Relaxed structures: MgI2

In MgI2, one I atom in 18 was replaced by S, Se or Br. All runs used one cell of 27 atoms, in which the atoms and the lattice relaxed.

S substituting for I in MgI2 (P-3m1), 1 in 18, spin-polarized, relaxed in r2SCAN+D3(BJ) (VASP):
{"group": "R3m", "cell": {"a": 12.411, "c": 20.632}, "sites": [["I", "3a", 0, 0, 0.3052], ["I", "3a", 0, 0, 0.6373], ["I", "9b", 0.2208, 0.4415, 0.4735], ["I", "9b", 0.2219, 0.4439, 0.143], ["I", "9b", 0.2221, 0.111, 0.1433], ["I", "18c", 0.0025, 0.3352, 0.6377], ["Mg", "9b", 0.1091, 0.2183, 0.891], ["Mg", "9b", 0.1107, 0.5554, 0.2232], ["Mg", "9b", 0.111, 0.2219, 0.224], ["S", "3a", 0, 0, 0.9367]]}

S substituting for I in MgI2 (P-3m1), 1 in 18, spin-polarized, relaxed in PBE+D3(BJ) (VASP):
{"group": "R3m", "cell": {"a": 12.336, "c": 20.352}, "sites": [["I", "3a", 0, 0, 0.3067], ["I", "3a", 0, 0, 0.6389], ["I", "9b", 0.2207, 0.4414, 0.4719], ["I", "9b", 0.222, 0.444, 0.1413], ["I", "9b", 0.2221, 0.4441, 0.8085], ["I", "18c", 0.0021, 0.3348, 0.6392], ["Mg", "9b", 0.1087, 0.2174, 0.8915], ["Mg", "9b", 0.1109, 0.2219, 0.2239], ["Mg", "9b", 0.111, 0.5555, 0.2231], ["S", "3a", 0, 0, 0.9384]]}

Se substituting for I in MgI2 (P-3m1), 1 in 18, spin-polarized, relaxed in r2SCAN+D3(BJ) (VASP):
{"group": "R3m", "cell": {"a": 12.453, "c": 20.556}, "sites": [["I", "3a", 0, 0, 0.3042], ["I", "3a", 0, 0, 0.6371], ["I", "9b", 0.2212, 0.4424, 0.4744], ["I", "9b", 0.2213, 0.1107, 0.1421], ["I", "9b", 0.2221, 0.4442, 0.1424], ["I", "18c", 0.0005, 0.3334, 0.6376], ["Mg", "9b", 0.1099, 0.555, 0.5576], ["Mg", "9b", 0.1108, 0.5554, 0.223], ["Mg", "9b", 0.111, 0.5555, 0.8901], ["Se", "3a", 0, 0, 0.9442]]}

Se substituting for I in MgI2 (P-3m1), 1 in 18, spin-polarized, relaxed in PBE+D3(BJ) (VASP):
{"group": "R3m", "cell": {"a": 12.375, "c": 20.289}, "sites": [["I", "3a", 0, 0, 0.3056], ["I", "3a", 0, 0, 0.6387], ["I", "9b", 0.2212, 0.4423, 0.4729], ["I", "9b", 0.2215, 0.1108, 0.1405], ["I", "9b", 0.2222, 0.4444, 0.1408], ["I", "18c", 0.0001, 0.333, 0.6391], ["Mg", "9b", 0.1102, 0.5551, 0.5579], ["Mg", "9b", 0.111, 0.5555, 0.8899], ["Mg", "9b", 0.1111, 0.5555, 0.223], ["Se", "3a", 0, 0, 0.9461]]}

Br substituting for I in MgI2 (P-3m1), 1 in 18, relaxed in r2SCAN+D3(BJ) (VASP):
{"group": "R3m", "cell": {"a": 12.397, "c": 20.663}, "sites": [["Br", "3a", 0, 0, 0.9569], ["I", "3a", 0, 0, 0.3042], ["I", "3a", 0, 0, 0.637], ["I", "9b", 0.2218, 0.4436, 0.4742], ["I", "9b", 0.2221, 0.4443, 0.1425], ["I", "9b", 0.2222, 0.4444, 0.8089], ["I", "18c", 0.0001, 0.3309, 0.97], ["Mg", "9b", 0.1086, 0.2172, 0.8891], ["Mg", "9b", 0.1108, 0.2216, 0.2229], ["Mg", "9b", 0.1109, 0.5554, 0.2229]]}

Br substituting for I in MgI2 (P-3m1), 1 in 18, relaxed in PBE+D3(BJ) (VASP):
{"group": "R3m", "cell": {"a": 12.317, "c": 20.446}, "sites": [["Br", "3a", 0, 0, 0.2922], ["I", "3a", 0, 0, 0.6389], ["I", "3a", 0, 0, 0.9717], ["I", "9b", 0.2219, 0.4437, 0.8062], ["I", "9b", 0.2221, 0.4442, 0.4743], ["I", "9b", 0.2222, 0.4443, 0.1409], ["I", "18c", 0.0001, 0.3311, 0.3047], ["Mg", "9b", 0.1087, 0.2174, 0.2226], ["Mg", "9b", 0.1108, 0.2217, 0.5562], ["Mg", "9b", 0.111, 0.5555, 0.5561]]}
